Relaxed structures: K3Mn2O8

One point defect at a time was put into K3Mn2O8: O vacancy (2-fold site); K vacancy (6-fold site). The perfect cell has 26 atoms. Its lattice was held, and the atoms relaxed.

K3Mn2O8 (R-3m), spin-polarized, relaxed in r2SCAN+rVV10:
{"group": "R-3m", "cell": {"a": 5.647, "c": 21.042}, "sites": [["K", "3a", 0, 0, 0], ["K", "6c", 0, 0, 0.2035], ["Mn", "6c", 0, 0, 0.4076], ["O", "6c", 0, 0, 0.331], ["O", "18h", 0.0226, 0.5113, 0.2329]]}

A neutral O vacancy (2-fold site) in K3Mn2O8 (R-3m), 26-atom cell, spin-polarized, relaxed in r2SCAN:
25
Lattice="2.8574 -4.9491 0 -2.8574 -4.9491 0 2.8574 1.6497 -14.116" pbc="T T T"
K 0 -3.299 -14.085
O 2.857 -1.65 -14.097
Mn 2.857 -4.949 -12.202
O 2.857 -6.568 -12.004
O 1.456 -4.14 -12.004
O 4.259 -4.14 -12.004
K 2.857 -1.65 -11.41
K 0 -3.299 -9.848
O 1.545 -5.707 -9.174
O 2.857 -3.434 -9.174
O 1.312 -0.758 -9.174
Mn 2.857 -4.949 -8.616
O 0 -3.299 -7.113
K 2.857 -1.65 -7.069
O 2.857 -4.949 -7.009
Mn 0 -3.299 -5.505
O 1.538 -7.487 -4.954
O 0 -4.822 -4.954
O 1.319 -2.538 -4.954
K 2.857 -4.949 -4.317
K 0 -6.599 -2.858
O -1.328 -4.066 -2.136
O 1.328 -4.066 -2.136
O 0 -1.766 -2.136
Mn 0 -3.299 -1.597

A neutral O vacancy (2-fold site) in K3Mn2O8 (R-3m), 26-atom cell, spin-polarized, relaxed in PBEsol:
25
Lattice="2.8565 -4.9476 0 -2.8565 -4.9476 0 2.8565 1.6492 -14.0961" pbc="T T T"
K 0 -3.298 -14.068
O 2.857 -1.649 -14.073
Mn 2.857 -4.948 -12.118
O 2.857 -6.572 -11.991
O 1.449 -4.135 -11.991
O 4.264 -4.135 -11.991
K 2.857 -1.649 -11.403
K 0 -3.298 -9.82
O 1.538 -5.709 -9.168
O 2.857 -3.425 -9.168
O 1.318 -0.761 -9.168
Mn 2.857 -4.948 -8.61
O 0 -3.298 -7.107
K 2.857 -1.649 -7.064
O 2.857 -4.948 -6.999
Mn 0 -3.298 -5.496
O 1.533 -7.482 -4.945
O 0 -4.826 -4.945
O 1.323 -2.535 -4.945
K 2.857 -4.948 -4.327
K 0 -6.597 -2.867
O -1.331 -4.067 -2.134
O 1.331 -4.067 -2.134
O 0 -1.762 -2.134
Mn 0 -3.298 -1.594

A neutral O vacancy (2-fold site) in K3Mn2O8 (R-3m), 26-atom cell, spin-polarized, relaxed in r2SCAN+rVV10:
25
Lattice="2.8233 -4.8901 0 -2.8233 -4.8901 0 2.8233 1.63 -14.0277" pbc="T T T"
K 0 -3.26 -14.011
O 2.823 -1.63 -13.994
Mn 2.823 -4.89 -12.168
O 2.823 -6.5 -11.93
O 1.429 -4.085 -11.93
O 4.218 -4.085 -11.93
K 2.823 -1.63 -11.327
K 0 -3.26 -9.778
O 1.512 -5.647 -9.122
O 2.823 -3.376 -9.122
O 1.311 -0.757 -9.122
Mn 2.823 -4.89 -8.563
O 0 -3.26 -7.077
O 2.823 -4.89 -6.956
K 2.823 -1.63 -7.022
Mn 0 -3.26 -5.468
O 1.506 -7.39 -4.914
O 0 -4.781 -4.914
O 1.317 -2.5 -4.914
K 2.823 -4.89 -4.29
K 0 -6.52 -2.818
O -1.327 -4.026 -2.126
O 1.327 -4.026 -2.126
O 0 -1.728 -2.126
Mn 0 -3.26 -1.584

A neutral K vacancy (6-fold site) in K3Mn2O8 (R-3m), 26-atom cell, spin-polarized, relaxed in r2SCAN:
{"group": "R-3m", "cell": {"a": 5.715, "c": 42.348}, "sites": [["K", "3b", 0, 0, 0.5], ["K", "6c", 0, 0, 0.1013], ["K", "6c", 0, 0, 0.3961], ["Mn", "6c", 0, 0, 0.2037], ["Mn", "6c", 0, 0, 0.2957], ["O", "6c", 0, 0, 0.1657], ["O", "6c", 0, 0, 0.3331], ["O", "18h", 0.0259, 0.5129, 0.8833], ["O", "18h", 0.0297, 0.5149, 0.3839]]}

A neutral K vacancy (6-fold site) in K3Mn2O8 (R-3m), 26-atom cell, spin-polarized, relaxed in PBEsol:
{"group": "R-3m", "cell": {"a": 5.713, "c": 42.288}, "sites": [["K", "3b", 0, 0, 0.5], ["K", "6c", 0, 0, 0.1015], ["K", "6c", 0, 0, 0.3953], ["Mn", "6c", 0, 0, 0.2036], ["Mn", "6c", 0, 0, 0.2949], ["O", "6c", 0, 0, 0.1655], ["O", "6c", 0, 0, 0.3325], ["O", "18h", 0.025, 0.5125, 0.8832], ["O", "18h", 0.0285, 0.5142, 0.3848]]}

A neutral K vacancy (6-fold site) in K3Mn2O8 (R-3m), 26-atom cell, spin-polarized, relaxed in r2SCAN+rVV10:
{"group": "R-3m", "cell": {"a": 5.647, "c": 42.083}, "sites": [["K", "3b", 0, 0, 0.5], ["K", "6c", 0, 0, 0.1012], ["K", "6c", 0, 0, 0.3965], ["Mn", "6c", 0, 0, 0.2038], ["Mn", "6c", 0, 0, 0.2962], ["O", "6c", 0, 0, 0.1656], ["O", "6c", 0, 0, 0.3338], ["O", "18h", 0.0226, 0.5113, 0.8835], ["O", "18h", 0.0262, 0.5131, 0.3835]]}
